Relaxed structures: Zr3Sn

In Zr3Sn, every Sn atom was replaced by Mg, Au, Hg or Tl. Each began in the structure of Zr3Sn, and the atoms and the lattice relaxed within its symmetry.

Zr3Mg (Pm-3n), relaxed in LDA (SIESTA):
{"group": "Pm-3n", "cell": {"a": 5.547}, "sites": [["Mg", "2a", 0, 0, 0], ["Zr", "6c", 0, 0.5, 0.25]]}

Zr3Tl (Pm-3n), relaxed in r2SCAN (VASP):
{"group": "Pm-3n", "cell": {"a": 5.65}, "sites": [["Tl", "2a", 0, 0, 0], ["Zr", "6c", 0, 0.5, 0.25]]}

Zr3Tl (Pm-3n), relaxed in LDA (SIESTA):
{"group": "Pm-3n", "cell": {"a": 5.544}, "sites": [["Tl", "2a", 0, 0, 0], ["Zr", "6c", 0, 0.5, 0.25]]}
